Relaxed structures: WO3

The amount of Bi in WO3 was varied, by putting it in place of one W atom in cells of 32 and 16 atoms. In each cell the atoms and the lattice relaxed.

WO3 (P4/nmm), relaxed in BEEF-vdW (VASP):
{"group": "P4/nmm", "origin": 2, "cell": {"a": 5.359, "c": 4.039}, "sites": [["O", "2c", 0.25, 0.25, 0.4959], ["O", "4d", 0, 0, 0], ["W", "2c", 0.25, 0.25, 0.9308]]}

Bi substituting for W in WO3 (P4/nmm), 12.5% Bi, relaxed in r2SCAN (VASP) (doubtful):
{"group": "I4mm", "cell": {"a": 10.799, "c": 7.869}, "sites": [["Bi", "2a", 0, 0, 0.2544], ["O", "2a", 0, 0, 0.5182], ["O", "2a", 0, 0, 0.9913], ["O", "4b", 0, 0.5, 0.0022], ["O", "8c", 0.1257, 0.1257, 0.7517], ["O", "8c", 0.1324, 0.1324, 0.2624], ["O", "8c", 0.2479, 0.2479, 0.9977], ["O", "16e", 0.1227, 0.3742, 0.7488], ["W", "2a", 0, 0, 0.7534], ["W", "4b", 0, 0.5, 0.2782], ["W", "8c", 0.2487, 0.2487, 0.7212]]}

Bi substituting for W in WO3 (P4/nmm), 12.5% Bi, relaxed in PBEsol (VASP):
{"group": "I4mm", "cell": {"a": 10.81, "c": 7.834}, "sites": [["Bi", "2a", 0, 0, 0.2547], ["O", "2a", 0, 0, 0.5181], ["O", "2a", 0, 0, 0.9913], ["O", "4b", 0, 0.5, 0.0025], ["O", "8c", 0.1255, 0.1255, 0.7519], ["O", "8c", 0.1326, 0.1326, 0.2615], ["O", "8c", 0.2484, 0.2484, 0.997], ["O", "16e", 0.1227, 0.374, 0.7487], ["W", "2a", 0, 0, 0.7538], ["W", "4b", 0, 0.5, 0.2756], ["W", "8c", 0.2484, 0.2484, 0.7237]]}

Bi substituting for W in WO3 (P4/nmm), 12.5% Bi, relaxed in BEEF-vdW (VASP):
{"group": "I4mm", "cell": {"a": 10.872, "c": 8.024}, "sites": [["Bi", "2a", 0, 0, 0.7449], ["O", "2a", 0, 0, 0.0166], ["O", "2a", 0, 0, 0.4844], ["O", "4b", 0, 0.5, 0.4992], ["O", "8c", 0.1261, 0.1261, 0.2458], ["O", "8c", 0.1333, 0.1333, 0.7755], ["O", "8c", 0.2427, 0.2427, 0.5011], ["O", "16e", 0.1226, 0.3744, 0.2482], ["W", "2a", 0, 0, 0.2439], ["W", "4b", 0, 0.5, 0.2796], ["W", "8c", 0.2491, 0.2491, 0.2194]]}

Bi substituting for W in WO3 (P4/nmm), 25% Bi, relaxed in r2SCAN (VASP) (doubtful):
{"group": "I4mm", "cell": {"a": 7.727, "c": 7.859}, "sites": [["Bi", "2a", 0, 0, 0.7534], ["O", "2a", 0, 0, 0.0161], ["O", "2a", 0, 0, 0.4906], ["O", "4b", 0, 0.5, 0.4997], ["O", "8d", 0, 0.2502, 0.2502], ["O", "8d", 0, 0.2627, 0.7592], ["W", "2a", 0, 0, 0.2524], ["W", "4b", 0, 0.5, 0.2254]]}

Bi substituting for W in WO3 (P4/nmm), 25% Bi, relaxed in PBEsol (VASP):
{"group": "I4mm", "cell": {"a": 7.733, "c": 7.847}, "sites": [["Bi", "2a", 0, 0, 0.7528], ["O", "2a", 0, 0, 0.0158], ["O", "2a", 0, 0, 0.4898], ["O", "4b", 0, 0.5, 0.4994], ["O", "8d", 0, 0.2502, 0.2496], ["O", "8d", 0, 0.263, 0.7594], ["W", "2a", 0, 0, 0.2518], ["W", "4b", 0, 0.5, 0.2274]]}

Bi substituting for W in WO3 (P4/nmm), 25% Bi, relaxed in BEEF-vdW (VASP):
{"group": "I4mm", "cell": {"a": 7.8, "c": 7.978}, "sites": [["Bi", "2a", 0, 0, 0.7512], ["O", "2a", 0, 0, 0.0164], ["O", "2a", 0, 0, 0.4877], ["O", "4b", 0, 0.5, 0.0018], ["O", "8d", 0, 0.2502, 0.2492], ["O", "8d", 0, 0.264, 0.7617], ["W", "2a", 0, 0, 0.2502], ["W", "4b", 0, 0.5, 0.2238]]}

Bi substituting for W in WO3 (P4/nmm), 25% Bi, relaxed in HSE06 (VASP):
{"group": "I4mm", "cell": {"a": 7.688, "c": 7.824}, "sites": [["Bi", "2a", 0, 0, 0.7544], ["O", "2a", 0, 0, 0.0167], ["O", "2a", 0, 0, 0.4912], ["O", "4b", 0, 0.5, 0.0001], ["O", "8d", 0, 0.2502, 0.2506], ["O", "8d", 0, 0.2626, 0.7581], ["W", "2a", 0, 0, 0.2533], ["W", "4b", 0, 0.5, 0.2247]]}
